Computed properties of YBi3O4Se2 (Amm2)

YBi3O4Se2 was modelled from Bi2O2Se (I4/mmm) by replacing 25% of the Bi by Y in an ordered pattern.

Method
The geometry is from HSE06 (our DFT code, 420 eV cutoff) under symmetry constraints. Values from r2SCAN (our DFT code) and the hybrid HSE03+SOC (our DFT code) follow a separate relaxation.

Computing times, on virtual CPUs of a shared AMD EPYC server
Method | k-points | One run
HSE06 (our DFT code) | 5×5×5 | 58 s on 4 CPUs
r2SCAN (our DFT code) | 5×5×5 | 61 s on 1 CPU
r2SCAN+rVV10 (our DFT code) | 5×5×5 | 38 s on 1 CPU
HSE03+SOC (our DFT code) | 3×3×3 | 2.5 min on 4 CPUs
One run is the wall time to compute the 10-atom cell from scratch, at fixed geometry with those k-points, plus any analysis of its bands, orbitals and charges, which differs between methods. Semilocal runs correct the energies, forces and stresses of HSE03+SOC (our DFT code) for a coarse k-mesh, and a single run's time leaves them out.

HSE03 is the screened hybrid HSE with about the range that was first printed for it, which is shorter than HSE06's.

Structure
The crystal is orthorhombic (Amm2). Its primitive cell in JSON:
{"lattice_angstrom": [[3.8558, 3.8558, 0.0], [3.8557, -3.8557, 0.0], [-1.9279, -1.9279, -6.1064]], "species": ["O", "O", "O", "O", "Se", "Se", "Y", "Bi", "Bi", "Bi"], "fractional": [[0.5002, 0.2488, 0.498], [0.9978, 0.7512, 0.498], [0.9978, 0.2488, 0.498], [0.5002, 0.7512, 0.498], [0.0094, 0.0, 0.0187], [0.5094, 0.5, 0.0188], [0.649, 0.0, 0.2981], [0.1431, 0.5, 0.2863], [0.8474, 0.5, 0.6948], [0.3457, 0.0, 0.6915]]}

Y has 4 O at 2.27 and 4 Se at 3.22 Å.

Stability
At 0 K, PBEsol in our DFT code finds no imaginary vibration at the zone centre.

Properties
Property | HSE06 | r2SCAN | HSE03+SOC
Band gap (eV) | 2.16 | 1.83 | 1.30
Formation energy (eV/atom) | −1.494 | −1.631 | n/a
Volume per atom (Å³) | 18.16 | 18.33 | 18.25
Harmonic-mean electron mass (m_e) | n/a | n/a | 0.329
Harmonic-mean hole mass (m_e) | n/a | 0.55 | 0.47

In HSE06 the gap is indirect. SG4 in the program VASP disagrees on the harmonic-mean electron mass, giving 0.551 m_e.